Relaxed structures: Zr6Al2GaC3

Biaxial strain was applied to Zr6Al2GaC3 in the (001) plane. Positive strain is tensile. Indices refer to the conventional cell of the ordered crystal (C2/m). On the hexagonal axes of the simpler crystal in which Al and Ga aren't told apart, (001) is of the type {0001}. The atoms and the rest of the lattice relaxed, so that the only stress is the imposed one.

Zr6Al2GaC3 (C2/m), relaxed in r2SCAN+SOC:
{"group": "C2/m", "cell": {"a": 5.752, "b": 9.961, "c": 7.44, "beta": 104.91}, "sites": [["Al", "4g", 0, 0.1668, 0], ["C", "2c", 0, 0, 0.5], ["C", "4h", 0, 0.3332, 0.5], ["Ga", "2b", 0, 0.5, 0], ["Zr", "4i", 0.2242, 0.5, 0.6767], ["Zr", "8j", 0.2259, 0.1661, 0.6766]]}

Zr6Al2GaC3 (C2/m), -1% biaxial strain in the (001) plane, relaxed in r2SCAN:
{"group": "C2/m", "cell": {"a": 5.695, "b": 9.862, "c": 7.477, "beta": 104.68}, "sites": [["Al", "4g", 0, 0.1668, 0], ["C", "2c", 0, 0, 0.5], ["C", "4h", 0, 0.3332, 0.5], ["Ga", "2b", 0, 0.5, 0], ["Zr", "4i", 0.2243, 0.5, 0.6767], ["Zr", "8j", 0.2259, 0.1661, 0.6766]]}

Zr6Al2GaC3 (C2/m), -1% biaxial strain in the (001) plane, relaxed in PBEsol:
{"group": "C2/m", "cell": {"a": 5.643, "b": 9.769, "c": 7.441, "beta": 104.59}, "sites": [["Al", "4g", 0, 0.1667, 0], ["C", "2c", 0, 0, 0.5], ["C", "4h", 0, 0.3332, 0.5], ["Ga", "2b", 0, 0.5, 0], ["Zr", "4i", 0.224, 0.5, 0.6763], ["Zr", "8j", 0.2257, 0.1661, 0.6762]]}

Zr6Al2GaC3 (C2/m), -1% biaxial strain in the (001) plane, relaxed in r2SCAN+SOC:
{"group": "C2/m", "cell": {"a": 5.695, "b": 9.862, "c": 7.477, "beta": 104.68}, "sites": [["Al", "4g", 0, 0.1667, 0], ["C", "2c", 0, 0, 0.5], ["C", "4h", 0, 0.3332, 0.5], ["Ga", "2b", 0, 0.5, 0], ["Zr", "4i", 0.2243, 0.5, 0.6767], ["Zr", "8j", 0.2259, 0.1661, 0.6767]]}

Zr6Al2GaC3 (C2/m), -2% biaxial strain in the (001) plane, relaxed in r2SCAN:
{"group": "C2/m", "cell": {"a": 5.637, "b": 9.762, "c": 7.516, "beta": 104.45}, "sites": [["Al", "4g", 0, 0.1667, 0], ["C", "2c", 0, 0, 0.5], ["C", "4h", 0, 0.3332, 0.5], ["Ga", "2b", 0, 0.5, 0], ["Zr", "4i", 0.2243, 0.5, 0.6769], ["Zr", "8j", 0.226, 0.1661, 0.6769]]}

Zr6Al2GaC3 (C2/m), -2% biaxial strain in the (001) plane, relaxed in PBEsol:
{"group": "C2/m", "cell": {"a": 5.586, "b": 9.67, "c": 7.485, "beta": 104.35}, "sites": [["Al", "4g", 0, 0.1667, 0], ["C", "2c", 0, 0, 0.5], ["C", "4h", 0, 0.3331, 0.5], ["Ga", "2b", 0, 0.5, 0], ["Zr", "4i", 0.2241, 0.5, 0.6766], ["Zr", "8j", 0.2258, 0.1661, 0.6766]]}

Zr6Al2GaC3 (C2/m), -2% biaxial strain in the (001) plane, relaxed in r2SCAN+SOC:
{"group": "C2/m", "cell": {"a": 5.637, "b": 9.762, "c": 7.516, "beta": 104.45}, "sites": [["Al", "4g", 0, 0.1667, 0], ["C", "2c", 0, 0, 0.5], ["C", "4h", 0, 0.3332, 0.5], ["Ga", "2b", 0, 0.5, 0], ["Zr", "4i", 0.2244, 0.5, 0.6769], ["Zr", "8j", 0.226, 0.1661, 0.6769]]}

Zr6Al2GaC3 (C2/m), -3% biaxial strain in the (001) plane, relaxed in r2SCAN:
{"group": "C2/m", "cell": {"a": 5.58, "b": 9.663, "c": 7.559, "beta": 104.2}, "sites": [["Al", "4g", 0, 0.1666, 0], ["C", "2c", 0, 0, 0.5], ["C", "4h", 0, 0.3332, 0.5], ["Ga", "2b", 0, 0.5, 0], ["Zr", "4i", 0.2244, 0.5, 0.6772], ["Zr", "8j", 0.2261, 0.1661, 0.6773]]}

Zr6Al2GaC3 (C2/m), -3% biaxial strain in the (001) plane, relaxed in PBEsol:
{"group": "C2/m", "cell": {"a": 5.529, "b": 9.571, "c": 7.531, "beta": 104.11}, "sites": [["Al", "4g", 0, 0.1666, 0], ["C", "2c", 0, 0, 0.5], ["C", "4h", 0, 0.3331, 0.5], ["Ga", "2b", 0, 0.5, 0], ["Zr", "4i", 0.2242, 0.5, 0.677], ["Zr", "8j", 0.226, 0.1661, 0.677]]}

Zr6Al2GaC3 (C2/m), -3% biaxial strain in the (001) plane, relaxed in r2SCAN+SOC:
{"group": "C2/m", "cell": {"a": 5.58, "b": 9.662, "c": 7.559, "beta": 104.21}, "sites": [["Al", "4g", 0, 0.1666, 0], ["C", "2c", 0, 0, 0.5], ["C", "4h", 0, 0.3331, 0.5], ["Ga", "2b", 0, 0.5, 0], ["Zr", "4i", 0.2244, 0.5, 0.6772], ["Zr", "8j", 0.2261, 0.1661, 0.6773]]}

Zr6Al2GaC3 (C2/m), -3% biaxial strain in the (001) plane, relaxed in HSE06:
{"group": "C2/m", "cell": {"a": 5.558, "b": 9.623, "c": 7.546, "beta": 104.16}, "sites": [["Al", "4g", 0, 0.1666, 0], ["C", "2c", 0, 0, 0.5], ["C", "4h", 0, 0.3332, 0.5], ["Ga", "2b", 0, 0.5, 0], ["Zr", "4i", 0.2241, 0.5, 0.6754], ["Zr", "8j", 0.2253, 0.1663, 0.6756]]}

Zr6Al2GaC3 (C2/m), -3% biaxial strain in the (001) plane, other dimensions held, relaxed in r2SCAN:
{"group": "C2/m", "cell": {"a": 5.58, "b": 9.663, "c": 7.426, "beta": 104.48}, "sites": [["Al", "4g", 0, 0.1667, 0], ["C", "2c", 0, 0, 0.5], ["C", "4h", 0, 0.3331, 0.5], ["Ga", "2b", 0, 0.5, 0], ["Zr", "4i", 0.225, 0.5, 0.6792], ["Zr", "8j", 0.2269, 0.166, 0.6793]]}

Zr6Al2GaC3 (C2/m), -3% biaxial strain in the (001) plane, other dimensions held, relaxed in PBEsol:
{"group": "C2/m", "cell": {"a": 5.529, "b": 9.571, "c": 7.387, "beta": 104.39}, "sites": [["Al", "4g", 0, 0.1667, 0], ["C", "2c", 0, 0, 0.5], ["C", "4h", 0, 0.3331, 0.5], ["Ga", "2b", 0, 0.5, 0], ["Zr", "4i", 0.2248, 0.5, 0.6791], ["Zr", "8j", 0.2268, 0.166, 0.6792]]}

Zr6Al2GaC3 (C2/m), -3% biaxial strain in the (001) plane, other dimensions held, relaxed in r2SCAN+SOC:
{"group": "C2/m", "cell": {"a": 5.58, "b": 9.662, "c": 7.425, "beta": 104.48}, "sites": [["Al", "4g", 0, 0.1667, 0], ["C", "2c", 0, 0, 0.5], ["C", "4h", 0, 0.3331, 0.5], ["Ga", "2b", 0, 0.5, 0], ["Zr", "4i", 0.225, 0.5, 0.6793], ["Zr", "8j", 0.2269, 0.166, 0.6793]]}
